Relaxed structures: CdAl2S4

In CdAl2S4, every Al atom was replaced by Sc or Ga. Each began in the structure of CdAl2S4, and the atoms and the lattice relaxed within its symmetry.

CdAl2S4 (I-4), relaxed in PBE (VASP):
{"group": "I-4", "cell": {"a": 5.634, "c": 10.259}, "sites": [["Al", "2b", 0, 0, 0.5], ["Al", "2c", 0, 0.5, 0.25], ["Cd", "2a", 0, 0, 0], ["S", "8g", 0.2198, 0.7643, 0.3658]]}

CdAl2S4 (I-4), relaxed in SCAN (VASP):
{"group": "I-4", "cell": {"a": 5.578, "c": 10.136}, "sites": [["Al", "2b", 0, 0, 0.5], ["Al", "2c", 0, 0.5, 0.25], ["Cd", "2a", 0, 0, 0], ["S", "8g", 0.2205, 0.7645, 0.3658]]}

CdAl2S4 (I-4), relaxed in WC (SIESTA):
{"group": "I-4", "cell": {"a": 5.52, "c": 10.192}, "sites": [["Al", "2b", 0, 0, 0.5], ["Al", "2c", 0, 0.5, 0.25], ["Cd", "2a", 0, 0, 0], ["S", "8g", 0.2277, 0.2323, 0.6382]]}

CdSc2S4 (I-4), relaxed in PBE (VASP):
{"group": "I-4", "cell": {"a": 5.794, "c": 11.478}, "sites": [["Cd", "2a", 0, 0, 0], ["S", "8g", 0.236, 0.7535, 0.3729], ["Sc", "2b", 0, 0, 0.5], ["Sc", "2c", 0, 0.5, 0.25]]}

CdSc2S4 (I-4), relaxed in SCAN (VASP):
{"group": "I-4", "cell": {"a": 5.678, "c": 11.507}, "sites": [["Cd", "2a", 0, 0, 0], ["S", "8g", 0.2419, 0.7575, 0.3713], ["Sc", "2b", 0, 0, 0.5], ["Sc", "2c", 0, 0.5, 0.25]]}

CdSc2S4 (I-4), relaxed in WC (SIESTA):
{"group": "I-4", "cell": {"a": 5.599, "c": 11.323}, "sites": [["Cd", "2a", 0, 0, 0], ["S", "8g", 0.2335, 0.2493, 0.633], ["Sc", "2b", 0, 0, 0.5], ["Sc", "2c", 0, 0.5, 0.25]]}

CdGa2S4 (I-4), relaxed in SCAN (VASP):
{"group": "I-4", "cell": {"a": 5.584, "c": 10.18}, "sites": [["Cd", "2a", 0, 0, 0], ["Ga", "2b", 0, 0, 0.5], ["Ga", "2c", 0, 0.5, 0.25], ["S", "8g", 0.2284, 0.7676, 0.3642]]}

CdGa2S4 (I-4), relaxed in WC (SIESTA):
{"group": "I-4", "cell": {"a": 5.517, "c": 10.282}, "sites": [["Cd", "2a", 0, 0, 0], ["Ga", "2b", 0, 0, 0.5], ["Ga", "2c", 0, 0.5, 0.25], ["S", "8g", 0.2248, 0.2394, 0.6392]]}

CdSc2S4 (I-4), held on the lattice of CdAl2S4, relaxed in PBE (VASP):
{"group": "I-4", "cell": {"a": 5.634, "c": 10.259}, "sites": [["Cd", "2a", 0, 0, 0], ["S", "8g", 0.2241, 0.2608, 0.6403], ["Sc", "2b", 0, 0, 0.5], ["Sc", "2c", 0, 0.5, 0.25]]}

CdSc2S4 (I-4), held on the lattice of CdAl2S4, relaxed in SCAN (VASP):
{"group": "I-4", "cell": {"a": 5.578, "c": 10.136}, "sites": [["Cd", "2a", 0, 0, 0], ["S", "8g", 0.223, 0.2639, 0.6406], ["Sc", "2b", 0, 0, 0.5], ["Sc", "2c", 0, 0.5, 0.25]]}

CdSc2S4 (I-4), held on the lattice of CdAl2S4, relaxed in WC (SIESTA):
{"group": "I-4", "cell": {"a": 5.521, "c": 10.189}, "sites": [["Cd", "2a", 0, 0, 0], ["S", "8g", 0.2173, 0.2671, 0.6435], ["Sc", "2b", 0, 0, 0.5], ["Sc", "2c", 0, 0.5, 0.25]]}
